Relaxed structures: KMnF3

A uniaxial stress strained KMnF3 along [001]. Positive strain is tensile. The atoms and the rest of the lattice relaxed, so that the only stress is the imposed one.

KMnF3 (I4/mcm), spin-polarized, not the ground state, relaxed in PBEsol (VASP):
{"group": "I4/mcm", "cell": {"a": 5.867, "c": 8.417}, "sites": [["F", "4a", 0, 0, 0.25], ["F", "8h", 0.2123, 0.2877, 0.5], ["K", "4b", 0, 0.5, 0.25], ["Mn", "4c", 0, 0, 0]]}

KMnF3 (I4/mcm), spin-polarized, not the ground state, relaxed in LDA (GPAW):
{"group": "I4/mcm", "cell": {"a": 5.733, "c": 8.333}, "sites": [["F", "4a", 0, 0, 0.25], ["F", "8h", 0.1993, 0.3007, 0.5], ["K", "4b", 0, 0.5, 0.25], ["Mn", "4c", 0, 0, 0]]}

KMnF3 (I4/mcm), -3% uniaxial strain along [001], spin-polarized, not the ground state, relaxed in PBEsol (VASP):
{"group": "I4/mcm", "cell": {"a": 5.931, "c": 8.164}, "sites": [["F", "4a", 0, 0, 0.25], ["F", "8h", 0.22, 0.28, 0.5], ["K", "4b", 0, 0.5, 0.25], ["Mn", "4c", 0, 0, 0]]}

KMnF3 (I4/mcm), -1.5% uniaxial strain along [001], spin-polarized, not the ground state, relaxed in PBEsol (VASP):
{"group": "I4/mcm", "cell": {"a": 5.899, "c": 8.291}, "sites": [["F", "4a", 0, 0, 0.25], ["F", "8h", 0.2163, 0.2837, 0.5], ["K", "4b", 0, 0.5, 0.25], ["Mn", "4c", 0, 0, 0]]}

KMnF3 (I4/mcm), +1.5% uniaxial strain along [001], spin-polarized, not the ground state, relaxed in PBEsol (VASP):
{"group": "I4/mcm", "cell": {"a": 5.836, "c": 8.543}, "sites": [["F", "4a", 0, 0, 0.25], ["F", "8h", 0.2089, 0.2911, 0.5], ["K", "4b", 0, 0.5, 0.25], ["Mn", "4c", 0, 0, 0]]}

KMnF3 (I4/mcm), +3% uniaxial strain along [001], spin-polarized, not the ground state, relaxed in PBEsol (VASP):
{"group": "I4/mcm", "cell": {"a": 5.806, "c": 8.669}, "sites": [["F", "4a", 0, 0, 0.25], ["F", "8h", 0.2059, 0.2941, 0.5], ["K", "4b", 0, 0.5, 0.25], ["Mn", "4c", 0, 0, 0]]}

KMnF3 (I4/mcm), +3% uniaxial strain along [001], spin-polarized, not the ground state, relaxed in LDA (GPAW):
{"group": "I4/mcm", "cell": {"a": 5.67, "c": 8.583}, "sites": [["F", "4a", 0, 0, 0.25], ["F", "8h", 0.1933, 0.3067, 0.5], ["K", "4b", 0, 0.5, 0.25], ["Mn", "4c", 0, 0, 0]]}

KMnF3 (I4/mcm), +3% uniaxial strain along [001], other dimensions held, spin-polarized, not the ground state, relaxed in PBEsol (VASP):
{"group": "I4/mcm", "cell": {"a": 5.867, "c": 8.669}, "sites": [["F", "4a", 0, 0, 0.25], ["F", "8h", 0.2114, 0.2886, 0.5], ["K", "4b", 0, 0.5, 0.25], ["Mn", "4c", 0, 0, 0]]}
